Computed properties of DyCuPb (P4222)

DyCuPb was built from DyAuPb (F-43m) by replacing Au by Cu, then rearranging the Dy and Pb atoms into a pattern of space group P4222.

The geometry is from PBEsol (our DFT code, 420 eV cutoff) under symmetry constraints. Single-point runs followed with the hybrid HISS (our DFT code).

Computing times, on virtual CPUs of a shared AMD EPYC server
Method | k-points | One run
PBEsol (our DFT code) | 5×5×5 | 2.2 min on 8 CPUs
HISS (our DFT code) | 5×5×5 | 41 min on 16 CPUs
One run is the wall time to compute the 12-atom cell from scratch, at fixed geometry with those k-points, plus any analysis of its bands, orbitals and charges, which differs between methods.

A machine-learned potential finds that this structure, once disturbed, distorts and gains at least 12 meV per atom. PBEsol: Without U the 4f levels lie too near the Fermi level. HISS: An open 4f shell can settle in one of several states, which need not be the lowest. HISS tends to make a metal's bands too wide and its moments too large, so a GGA is often nearer to measurement. HISS is a doubly range-separated hybrid on PBE, with exact exchange only at middle range. The density of states is a broadened average over interpolated bands, and can be 20% or more from the value at the Fermi level itself. The spins were started parallel, and another order may lie lower.

data_DyCuPb
_symmetry_space_group_name_H-M 'P4222'
_symmetry_Int_Tables_number 93
_cell_length_a 6.665
_cell_length_b 6.665
_cell_length_c 6.643
_cell_angle_alpha 90
_cell_angle_beta 90
_cell_angle_gamma 90
loop_
_atom_site_label
_atom_site_fract_x
_atom_site_fract_y
_atom_site_fract_z
Dy1 0 0.5 0
Dy2 0 0 0
Pb1 0.5 0.5 0
Pb2 0.5 0 0
Cu1 0.2527 0.7473 0.25

Method | Formation energy (eV/atom) | Spin moment per atom (μB) | Volume per atom (Å³) | Density of states within 0.4 eV of E_F (states/eV per atom)
PBEsol | −0.042 | 1.57 | 24.59 | 2.06
HISS | n/a | 1.81 | n/a | 0.46

It has no band gap in PBEsol, and the states at the Fermi level are mainly Dy f. It has none in HISS either. PBEsol in the program VASP has no result, as it failed a test of convergence. r2SCAN in our DFT code has no result, as it didn't converge within the allowed steps.

A sample of this composition has been made, with a cell that fits P63mc (quoted by Damar et al., 2019).

At 0 K, the machine-learned potential PET-OMat-S finds it unstable against strain. In PBEsol another ordering, of space group F-43m, lies 349 meV/atom lower.